Mn6SbCoO12 (P1)

The starting structure is that of BiMn7O12 (C2/m), with the Mn on one of its sites replaced by Co, and Bi replaced by Sb.

Method
VASP relaxed the atoms and the lattice in PBE+U, with PBE PAW potentials (O, Mn_pv, Co, Sb), a 520 eV cutoff, Gaussian smearing of 0.05 eV, U = 3.9 eV on Mn d, U = 3.32 eV on Co d and 4×4×4 k-points along the computed cell's own vectors. r2SCAN was run once at that geometry, with no U, from the same starting spins. The spins are collinear and spin–orbit coupling is left out, so no moment has an orbital part. An atom's moment is the part within a sphere round it, so the atoms' moments needn't add up to the cell's. In a test, such moments on V to Ni lay typically 0.2 to 0.4 μB from measured ordered moments. In a test, a search of spin orders like the one below ended with antiparallel spins for three in four known antiferromagnets, and with parallel ones for seven in eight ferromagnets.

Computing times, on virtual CPUs of a shared Intel Xeon server
Method | k-points | Work | Runs | Total CPU time
PBE+U (VASP) | 4×4×4 | 1 cell of 20 atoms, relaxed | 37 | 34 h
r2SCAN (VASP) | 4×4×4 | 1 cell of 20 atoms, fixed geometry | 1 | 89 min
A total includes any relaxation, mostly from another method's geometry, and further runs for band edges, spin states, other properties or references, whose cells and meshes can differ.

In a metal, r2SCAN tends to overstate moments. The PBE+U formation energy is against the pure elements, each relaxed by the same method but with no U on Mn or Co. It includes the fitted corrections of Wang et al. (2021) that the Materials Project uses: −0.687 eV for each O, −1.668 eV for each Mn and −1.638 eV for each Co. In a test on known compounds, such values lay typically 0.05 eV per atom from measured enthalpies, and over 0.18 in one case of ten. It doesn't show whether the crystal is stable against other compounds.

Structure
The crystal is triclinic (P1). Its 20-atom cell in fractional coordinates:
a, b, c = 6.521, 6.587, 7.633 Å; α, β, γ = 126.01°, 125.39°, 71.31°
O 0.1749 0.8248 0.2876
O 0.1818 0.8151 0.6805
O 0.8099 0.1936 0.6771
O 0.8331 0.1691 0.2851
O 0.6827 0.6895 0.8658
O 0.3178 0.3047 0.1308
O 0.284 0.3029 0.4609
O 0.6907 0.668 0.5
O 0.8607 0.4877 0.1729
O 0.4805 0.1309 0.7981
O 0.1261 0.4885 0.8061
O 0.4738 0.8687 0.1789
Mn 0.506 0.4873 0.4967
Mn 0.4938 0.4978 0.0053
Mn 0.9923 0.4887 0.9939
Mn 0.4927 0.9914 0.9904
Mn 0.5254 0.9935 0.5138
Mn 0.9958 0.5131 0.5009
Co 0.0481 0.0467 0.5434
Sb 0.0398 0.0056 0.083

Spin moments in μB, in the same order of atoms:
PBE+U: −0.04 −0.05 −0.05 −0.05 −0.09 −0.09 −0.06 −0.06 −0.10 −0.07 −0.08 −0.09 3.99 4.01 3.87 3.88 3.95 3.71 2.68 0.03
r2SCAN: 0.02 0.05 0.05 0.01 0.00 −0.01 0.00 0.02 −0.02 0.01 0.00 −0.02 3.87 3.88 3.68 3.67 3.76 3.51 2.65 0.03

Results
Property | Method and value
Net spin moment of the 20-atom cell | PBE+U gives 26.00 μB, r2SCAN gives 26.01 μB
Formation energy | PBE+U gives −1.829 eV/atom
Volume | PBE+U gives 10.81 Å³ per atom

In PBE+U the state given has parallel spins, and no gap or one of under 0.1 eV. Its spins started with sizes of 5 μB on Mn and 0.6 μB on Co. The crystal was first relaxed from a start with parallel spins, and two other patterns of signs were then tried at that geometry. The first state was taken further. The nearest other had antiparallel spins that don't cancel, with a net moment of 6.00 μB for this cell, and lay 55 meV per atom of Co or Mn above it. An order that wasn't tried may lie lower. While the symmetry was kept, the lowest of these states had partly filled d levels and no gap. So it was relaxed again with no symmetry, which lets the d orbitals fill otherwise. That lowered it by 50 meV per atom, and gave the structure and values here. The orders weren't compared again. Any distortions of under 0.02 Å were then averaged out. The crystal started in the space group C2/m and ended in P1. That change may belong to this one state at 0 K, and need not be seen in a sample.